Relaxed structures: Zr2TiN

One point defect at a time was put into Zr2TiN: Ti interstitial; H interstitial; C interstitial. The perfect cell has 36 atoms. Its lattice was held, and the atoms relaxed.

A neutral Ti interstitial in Zr2TiN (Immm), 36-atom cell, relaxed in r2SCAN:
{"group": "C2/m", "cell": {"a": 14.104, "b": 12.249, "c": 9.967, "beta": 134.96}, "sites": [["N", "2d", 0, 0.5, 0.5], ["N", "4h", 0, 0.1609, 0.5], ["N", "4i", 0.1705, 0, 0.1718], ["N", "8j", 0.1638, 0.3326, 0.164], ["Ti", "4h", 0, 0.3327, 0.5], ["Ti", "4i", 0.0615, 0, 0.4817], ["Ti", "4i", 0.1602, 0.5, 0.1668], ["Ti", "8j", 0.1676, 0.1671, 0.1641], ["Zr", "4i", 0.0002, 0, 0.1468], ["Zr", "4i", 0.1652, 0.5, 0.8155], ["Zr", "4i", 0.1686, 0.5, 0.511], ["Zr", "8j", 0.0029, 0.3329, 0.8495], ["Zr", "8j", 0.165, 0.1622, 0.8151], ["Zr", "8j", 0.1752, 0.179, 0.5163]]}

A neutral Ti interstitial in Zr2TiN (Immm), 36-atom cell, relaxed in PBEsol:
{"group": "C2/m", "cell": {"a": 13.943, "b": 12.188, "c": 9.851, "beta": 134.95}, "sites": [["N", "2b", 0, 0.5, 0], ["N", "4g", 0, 0.1589, 0], ["N", "4i", 0.001, 0.5, 0.6717], ["N", "8j", 0.001, 0.1674, 0.665], ["Ti", "4g", 0, 0.3321, 0], ["Ti", "4i", 0.0066, 0, 0.6655], ["Ti", "4i", 0.0804, 0, 0.0153], ["Ti", "8j", 0.0039, 0.333, 0.3358], ["Zr", "4i", 0.1466, 0.5, 0.6465], ["Zr", "4i", 0.1508, 0.5, 0.3155], ["Zr", "4i", 0.1577, 0.5, 0.989], ["Zr", "8j", 0.1504, 0.1616, 0.3157], ["Zr", "8j", 0.1538, 0.1678, 0.6505], ["Zr", "8j", 0.1593, 0.1797, 0.9847]]}

A neutral Ti interstitial in Zr2TiN (Immm), 36-atom cell, relaxed in r2SCAN+SOC:
{"group": "C2/m", "cell": {"a": 14.104, "b": 12.249, "c": 9.967, "beta": 134.97}, "sites": [["N", "2d", 0, 0.5, 0.5], ["N", "4h", 0, 0.1609, 0.5], ["N", "4i", 0.1705, 0, 0.1718], ["N", "8j", 0.1638, 0.3326, 0.164], ["Ti", "4h", 0, 0.3327, 0.5], ["Ti", "4i", 0.0615, 0, 0.4817], ["Ti", "4i", 0.1603, 0.5, 0.1668], ["Ti", "8j", 0.1676, 0.1671, 0.1641], ["Zr", "4i", 0.0002, 0, 0.1468], ["Zr", "4i", 0.1652, 0.5, 0.8155], ["Zr", "4i", 0.1686, 0.5, 0.5111], ["Zr", "8j", 0.0029, 0.3329, 0.8495], ["Zr", "8j", 0.165, 0.1622, 0.8151], ["Zr", "8j", 0.1752, 0.179, 0.5163]]}

A neutral H interstitial in Zr2TiN (Immm), 36-atom cell, relaxed in r2SCAN:
{"group": "Imm2", "cell": {"a": 9.98, "b": 12.249, "c": 9.967}, "sites": [["H", "2a", 0, 0, 0.2802], ["N", "2a", 0, 0, 0.997], ["N", "4c", 0.1656, 0.5, 0.4984], ["N", "4d", 0, 0.3333, 0.001], ["N", "8e", 0.1665, 0.1667, 0.5011], ["Ti", "2b", 0, 0.5, 0.0046], ["Ti", "4c", 0.1698, 0, 0.5073], ["Ti", "4d", 0, 0.1669, 0.9974], ["Ti", "8e", 0.1669, 0.3333, 0.4989], ["Zr", "2b", 0, 0.5, 0.3461], ["Zr", "2b", 0, 0.5, 0.652], ["Zr", "4c", 0.1665, 0, 0.1502], ["Zr", "4c", 0.1672, 0, 0.8453], ["Zr", "4d", 0, 0.163, 0.3467], ["Zr", "4d", 0, 0.1682, 0.6539], ["Zr", "8e", 0.1659, 0.3305, 0.1541], ["Zr", "8e", 0.166, 0.3352, 0.8479]]}

A neutral H interstitial in Zr2TiN (Immm), 36-atom cell, relaxed in PBEsol:
{"group": "Imm2", "cell": {"a": 9.851, "b": 12.188, "c": 9.868}, "sites": [["H", "2a", 0, 0, 0.2889], ["N", "2a", 0, 0, 0.9978], ["N", "4c", 0.1659, 0.5, 0.4988], ["N", "4d", 0, 0.3334, 0.0007], ["N", "8e", 0.1665, 0.1667, 0.5005], ["Ti", "2b", 0, 0.5, 0.0028], ["Ti", "4c", 0.1693, 0, 0.5043], ["Ti", "4d", 0, 0.1669, 0.9981], ["Ti", "8e", 0.167, 0.3333, 0.4993], ["Zr", "2b", 0, 0.5, 0.3461], ["Zr", "2b", 0, 0.5, 0.6525], ["Zr", "4c", 0.1664, 0, 0.1509], ["Zr", "4c", 0.1669, 0, 0.8455], ["Zr", "4d", 0, 0.1652, 0.346], ["Zr", "4d", 0, 0.1677, 0.6536], ["Zr", "8e", 0.1659, 0.3344, 0.8473], ["Zr", "8e", 0.1661, 0.3315, 0.1538]]}

A neutral H interstitial in Zr2TiN (Immm), 36-atom cell, relaxed in r2SCAN+SOC:
{"group": "Imm2", "cell": {"a": 9.979, "b": 12.249, "c": 9.967}, "sites": [["H", "2a", 0, 0, 0.2801], ["N", "2a", 0, 0, 0.997], ["N", "4c", 0.1656, 0.5, 0.4984], ["N", "4d", 0, 0.3333, 0.0009], ["N", "8e", 0.1665, 0.1667, 0.5011], ["Ti", "2b", 0, 0.5, 0.0046], ["Ti", "4c", 0.1698, 0, 0.5073], ["Ti", "4d", 0, 0.1669, 0.9974], ["Ti", "8e", 0.1669, 0.3333, 0.4989], ["Zr", "2b", 0, 0.5, 0.3461], ["Zr", "2b", 0, 0.5, 0.652], ["Zr", "4c", 0.1665, 0, 0.1502], ["Zr", "4c", 0.1672, 0, 0.8453], ["Zr", "4d", 0, 0.163, 0.3467], ["Zr", "4d", 0, 0.1682, 0.6539], ["Zr", "8e", 0.1659, 0.3305, 0.1541], ["Zr", "8e", 0.1661, 0.3352, 0.8479]]}

A neutral C interstitial in Zr2TiN (Immm), 36-atom cell, relaxed in r2SCAN:
{"group": "Imm2", "cell": {"a": 9.98, "b": 12.249, "c": 9.967}, "sites": [["C", "2a", 0, 0, 0.3276], ["N", "2a", 0, 0, 0.0002], ["N", "4c", 0.1679, 0.5, 0.5037], ["N", "4d", 0, 0.3346, 0.0001], ["N", "8e", 0.1655, 0.1677, 0.4963], ["Ti", "2b", 0, 0.5, 0.9944], ["Ti", "4c", 0.1511, 0, 0.4797], ["Ti", "4d", 0, 0.1686, 0.9981], ["Ti", "8e", 0.1691, 0.3343, 0.5068], ["Zr", "2b", 0, 0.5, 0.3494], ["Zr", "2b", 0, 0.5, 0.6555], ["Zr", "4c", 0.1592, 0, 0.1575], ["Zr", "4c", 0.1672, 0, 0.8501], ["Zr", "4d", 0, 0.1632, 0.654], ["Zr", "4d", 0, 0.1798, 0.3443], ["Zr", "8e", 0.1639, 0.3285, 0.8444], ["Zr", "8e", 0.1697, 0.34, 0.1488]]}

A neutral C interstitial in Zr2TiN (Immm), 36-atom cell, relaxed in PBEsol:
{"group": "Imm2", "cell": {"a": 9.851, "b": 12.188, "c": 9.868}, "sites": [["C", "2a", 0, 0, 0.3279], ["N", "2a", 0, 0, 0.9997], ["N", "4c", 0.1674, 0.5, 0.5038], ["N", "4d", 0, 0.3343, 0.9997], ["N", "8e", 0.1654, 0.1674, 0.4967], ["Ti", "2b", 0, 0.5, 0.9942], ["Ti", "4c", 0.1518, 0, 0.4801], ["Ti", "4d", 0, 0.1683, 0.9985], ["Ti", "8e", 0.1691, 0.3342, 0.5066], ["Zr", "2b", 0, 0.5, 0.3494], ["Zr", "2b", 0, 0.5, 0.656], ["Zr", "4c", 0.1598, 0, 0.1576], ["Zr", "4c", 0.1678, 0, 0.85], ["Zr", "4d", 0, 0.1632, 0.6538], ["Zr", "4d", 0, 0.1798, 0.3439], ["Zr", "8e", 0.1645, 0.3281, 0.8443], ["Zr", "8e", 0.1694, 0.3402, 0.1488]]}

A neutral C interstitial in Zr2TiN (Immm), 36-atom cell, relaxed in r2SCAN+SOC:
{"group": "Imm2", "cell": {"a": 9.979, "b": 12.249, "c": 9.967}, "sites": [["C", "2a", 0, 0, 0.3276], ["N", "2a", 0, 0, 0.0002], ["N", "4c", 0.1679, 0.5, 0.5037], ["N", "4d", 0, 0.3346, 0.0001], ["N", "8e", 0.1655, 0.1677, 0.4963], ["Ti", "2b", 0, 0.5, 0.9943], ["Ti", "4c", 0.1512, 0, 0.4797], ["Ti", "4d", 0, 0.1686, 0.9982], ["Ti", "8e", 0.1691, 0.3343, 0.5069], ["Zr", "2b", 0, 0.5, 0.3494], ["Zr", "2b", 0, 0.5, 0.6555], ["Zr", "4c", 0.1592, 0, 0.1576], ["Zr", "4c", 0.1672, 0, 0.8502], ["Zr", "4d", 0, 0.1631, 0.654], ["Zr", "4d", 0, 0.1798, 0.3443], ["Zr", "8e", 0.1639, 0.3285, 0.8444], ["Zr", "8e", 0.1697, 0.3401, 0.1488]]}
